Computed properties of WP4 (C2/c)

The starting structure is a calculated one from the Alexandria database (agm002178159).

How was it computed?
We optimised the atoms and lattice with plane-wave r2SCAN in our DFT code, keeping the symmetry. For comparison we relaxed it with PBEsol (our DFT code) and the machine-learned potential PET-MAD-S 1.6.

Computing times, on virtual CPUs of a shared AMD EPYC server
Method | k-points | One run
r2SCAN (our DFT code) | 7×7×6 | 55 s on 1 CPU
r2SCAN (VASP) | 7×7×6 | not given
PBEsol (our DFT code) | 7×7×6 | 44 s on 1 CPU
rMS-RPBEl (VASP) | 7×7×6 | not given
r2SCAN+SOC (our DFT code) | 7×7×6 | 58 s on 2 CPUs
HSE06 (our DFT code) | 7×7×6 | 45 s on 6 CPUs
PET-MAD-S 1.6 | n/a | under 1 s on 1 CPU
One run is the wall time to compute the 10-atom cell from scratch, at fixed geometry with those k-points, plus any analysis of its bands, orbitals and charges, which differs between methods.

The formation energy's elemental references include orthorhombic P. The density of states is a broadened average over interpolated bands, and can be 20% or more from the value at the Fermi level itself.

Where are the atoms?
data_WP4
_symmetry_space_group_name_H-M 'C2/c'
_symmetry_Int_Tables_number 15
_cell_length_a 5.323
_cell_length_b 11.148
_cell_length_c 5.876
_cell_angle_alpha 90
_cell_angle_beta 110.99
_cell_angle_gamma 90
loop_
_atom_site_label
_atom_site_fract_x
_atom_site_fract_y
_atom_site_fract_z
P1 0.2784 0.0937 0.1829
P2 0.2229 0.2772 0.3119
W1 0 0.0599 0.75

What does the calculation predict?
Property | r2SCAN | PBEsol | PET-MAD-S 1.6
Formation energy (eV/atom) | −0.296 | −0.324 | −0.308
Volume per atom (Å³) | 16.28 | 15.98 | 16.30
Bulk modulus (GPa) | n/a | 154 | 140
Density of states at E_F (states/eV per atom) | 0.08 | 0.11 | n/a
Shear modulus (GPa) | n/a | 101 | 101
Debye temperature from elasticity (K) | n/a | 521 | 520
Highest phonon at Γ (cm⁻¹) | n/a | 537 | 509

It has no band gap in r2SCAN, and the states at the Fermi level are mainly W d and P p. It has none in HSE06 either.

What is known of its stability?
At 0 K, PBEsol finds no imaginary vibration at the zone centre.